Relaxed structures: TiSi

In TiSi, every Ti atom was replaced by V, Nb or Hf. Each began in the structure of TiSi, and the atoms and the lattice relaxed within its symmetry.

VSi (Cmmm), held on the lattice of TiSi, relaxed in PBE:
{"group": "Cmmm", "cell": {"a": 3.656, "b": 4.193, "c": 3.81}, "sites": [["Si", "2d", 0, 0, 0.5], ["V", "2b", 0, 0.5, 0]]}
